Computed properties of Sn9C (Cm)

Sn9C was derived from Ge9C (Cm; itself made from Ge by substitution) by replacing Ge by Sn.

How was it computed?
PBEsol: plane-wave DFT (VASP), gave the structure
PET-OMAD-S: machine-learned potential, relaxed for itself

Computing times, on virtual CPUs of a shared server
Method | k-points | One run
PBEsol (VASP) | 7×7×7 | 3 min on 16 CPUs
r2SCAN (VASP) | 7×7×7 | 8.2 min on 6 CPUs
PET-OMAD-S | n/a | under 1 s on 1 CPU
One run is the wall time to compute the 10-atom cell from scratch, at fixed geometry with those k-points, plus any analysis of its bands, orbitals and charges, which differs between methods.

The density of states is a broadened average over interpolated bands, and can be 20% or more from the value at the Fermi level itself. The formation energy's elemental references include diamond-cubic C.

Where are the atoms?
The crystal is monoclinic (Cm). Its primitive cell in POSCAR format:
Sn9C
1.0
0 0 -4.3803
-5.1017 -5.1799 2.1902
-8.1236 5.2189 2.1902
C Sn
1 9
Direct
0.2042 0.6072 0.8011
0.9913 0.9991 0.9836
0.5927 0.0261 0.1592
0.7881 0.4072 0.169
0.3898 0.4376 0.3421
0.6046 0.7834 0.4259
0.2092 0.8174 0.6011
0.4092 0.2054 0.613
0.0398 0.3201 0.7594
0.7711 0.6465 0.8958

What does the calculation predict?
Formation energy (eV/atom): PBEsol gives 0.287, PET-OMAD-S gives 0.279
Volume per atom (Å³): PBEsol gives 30.09, PET-OMAD-S gives 29.94
Bulk modulus (GPa): PET-OMAD-S gives 48
Density of states at E_F (states/eV per atom): PBEsol gives 0.15

It has no band gap in PBEsol, and the states at the Fermi level are mainly Sn p. Local-orbital PBE in the program SIESTA disagrees on the volume per atom, giving 32.24 Å³. The tight-binding model GFN1-xTB has no result, as it relaxes the crystal to another structure.

What is known of its stability?
At 0 K, PET-OMAD-S finds no imaginary vibration in a supercell of 80 atoms. In PBEsol it is unstable against its elements.